Relaxed structures: NaScMn4As4

Biaxial strain was applied to NaScMn4As4 in the (010) plane. Positive strain is tensile. Indices refer to the conventional cell of the ordered crystal (C2/m). On the tetragonal axes of the simpler crystal in which Na and Sc aren't told apart, (010) is of the type {100}. The atoms and the rest of the lattice relaxed, so that the only stress is the imposed one.

NaScMn4As4 (C2/m), -1% biaxial strain in the (010) plane, spin-polarized, relaxed in PBEsol (VASP):
{"group": "C2/m", "cell": {"a": 11.238, "b": 3.884, "c": 7.477, "beta": 109.38}, "sites": [["As", "4i", 0.1166, 0, 0.815], ["As", "4i", 0.1262, 0, 0.3076], ["Mn", "4i", 0.2418, 0.5, 0.8763], ["Mn", "4i", 0.2492, 0.5, 0.3686], ["Na", "2d", 0, 0.5, 0.5], ["Sc", "2b", 0, 0.5, 0]]}

NaScMn4As4 (C2/m), +1% biaxial strain in the (010) plane, spin-polarized, relaxed in PBEsol (VASP):
{"group": "C2/m", "cell": {"a": 11.465, "b": 3.801, "c": 7.628, "beta": 109.38}, "sites": [["As", "4i", 0.1177, 0, 0.8156], ["As", "4i", 0.1263, 0, 0.3076], ["Mn", "4i", 0.2461, 0.5, 0.8775], ["Mn", "4i", 0.2471, 0, 0.6288], ["Na", "2d", 0, 0.5, 0.5], ["Sc", "2b", 0, 0.5, 0]]}

NaScMn4As4 (C2/m), +2% biaxial strain in the (010) plane, spin-polarized, relaxed in PBEsol (VASP):
{"group": "C2/m", "cell": {"a": 11.578, "b": 3.754, "c": 7.703, "beta": 109.38}, "sites": [["As", "4i", 0.1185, 0, 0.8158], ["As", "4i", 0.1263, 0, 0.3079], ["Mn", "4i", 0.2453, 0, 0.6274], ["Mn", "4i", 0.2485, 0.5, 0.8781], ["Na", "2d", 0, 0.5, 0.5], ["Sc", "2b", 0, 0.5, 0]]}

NaScMn4As4 (C2/m), +2% biaxial strain in the (010) plane, other dimensions held, spin-polarized, relaxed in PBEsol (VASP):
{"group": "C2/m", "cell": {"a": 11.578, "b": 3.844, "c": 7.703, "beta": 109.38}, "sites": [["As", "4i", 0.1188, 0, 0.8178], ["As", "4i", 0.1286, 0, 0.3077], ["Mn", "4i", 0.245, 0.5, 0.8775], ["Mn", "4i", 0.2468, 0, 0.6293], ["Na", "2d", 0, 0.5, 0.5], ["Sc", "2b", 0, 0.5, 0]]}
